Relaxed structures: La7Ni3

Shear strain was applied to La7Ni3 between [11-20] and [0001]. The strain is the decrease of the right angle between them, in hundredths of a radian. Only the atoms relaxed in the strained cells.

La7Ni3 (P63mc), relaxed in PBEsol (VASP):
{"group": "P6_3mc", "cell": {"a": 9.885, "c": 6.32}, "sites": [["La", "2b", "1/3", "2/3", 0.7804], ["La", "6c", 0.0761, 0.5381, 0.3136], ["La", "6c", 0.1257, 0.2514, 0.0013], ["Ni", "6c", 0.1868, 0.3735, 0.5486]]}

La7Ni3 (P63mc), +1.5% shear strain between [11-20] and [0001], relaxed in PBEsol (VASP):
{"group": "Cc", "cell": {"a": 9.886, "b": 17.123, "c": 6.321, "beta": 90.86}, "sites": [["La", "4a", 0.0008, 0.3333, 0.2195], ["La", "4a", 0.1889, 0.063, 0.4998], ["La", "4a", 0.1932, 0.2688, 0.6858], ["La", "4a", 0.3075, 0.2307, 0.187], ["La", "4a", 0.3118, 0.4373, 0.9978], ["La", "4a", 0.4996, 0.0381, 0.1863], ["La", "4a", 0.4998, 0.3743, 0.4988], ["Ni", "4a", 0.2197, 0.407, 0.4515], ["Ni", "4a", 0.28, 0.0937, 0.9511], ["Ni", "4a", 0.4988, 0.3132, 0.9514]]}

La7Ni3 (P63mc), +3% shear strain between [11-20] and [0001], relaxed in PBEsol (VASP):
{"group": "Cc", "cell": {"a": 9.887, "b": 17.123, "c": 6.321, "beta": 91.72}, "sites": [["La", "4a", 0.0015, 0.3334, 0.2195], ["La", "4a", 0.1893, 0.0633, 0.501], ["La", "4a", 0.1935, 0.2684, 0.6852], ["La", "4a", 0.3082, 0.2303, 0.1883], ["La", "4a", 0.3122, 0.4376, 0.9965], ["La", "4a", 0.499, 0.0381, 0.1863], ["La", "4a", 0.4995, 0.3743, 0.4987], ["Ni", "4a", 0.2195, 0.4073, 0.4514], ["Ni", "4a", 0.2798, 0.0941, 0.9508], ["Ni", "4a", 0.4975, 0.3132, 0.9514]]}

La7Ni3 (P63mc), +4.5% shear strain between [11-20] and [0001], relaxed in PBEsol (VASP):
{"group": "Cc", "cell": {"a": 9.888, "b": 17.123, "c": 6.322, "beta": 92.58}, "sites": [["La", "4a", 0.0022, 0.3334, 0.2196], ["La", "4a", 0.1896, 0.0635, 0.5024], ["La", "4a", 0.1939, 0.2681, 0.6844], ["La", "4a", 0.3089, 0.2299, 0.1898], ["La", "4a", 0.3128, 0.4378, 0.9949], ["La", "4a", 0.4983, 0.0382, 0.1866], ["La", "4a", 0.4991, 0.3744, 0.4985], ["Ni", "4a", 0.2193, 0.4076, 0.4512], ["Ni", "4a", 0.2797, 0.0945, 0.9503], ["Ni", "4a", 0.4962, 0.3132, 0.9513]]}

La7Ni3 (P63mc), +4.5% shear strain between [11-20] and [0001], relaxed in r2SCAN (VASP):
{"group": "Cc", "cell": {"a": 10.028, "b": 17.364, "c": 6.526, "beta": 92.58}, "sites": [["La", "4a", 0.0034, 0.3333, 0.2259], ["La", "4a", 0.1893, 0.0635, 0.5049], ["La", "4a", 0.1953, 0.2672, 0.6779], ["La", "4a", 0.3084, 0.2297, 0.1841], ["La", "4a", 0.3124, 0.4377, 0.9937], ["La", "4a", 0.4974, 0.0373, 0.1791], ["La", "4a", 0.4987, 0.3744, 0.4987], ["Ni", "4a", 0.2186, 0.4074, 0.4548], ["Ni", "4a", 0.2801, 0.0947, 0.9541], ["Ni", "4a", 0.4964, 0.313, 0.9558]]}
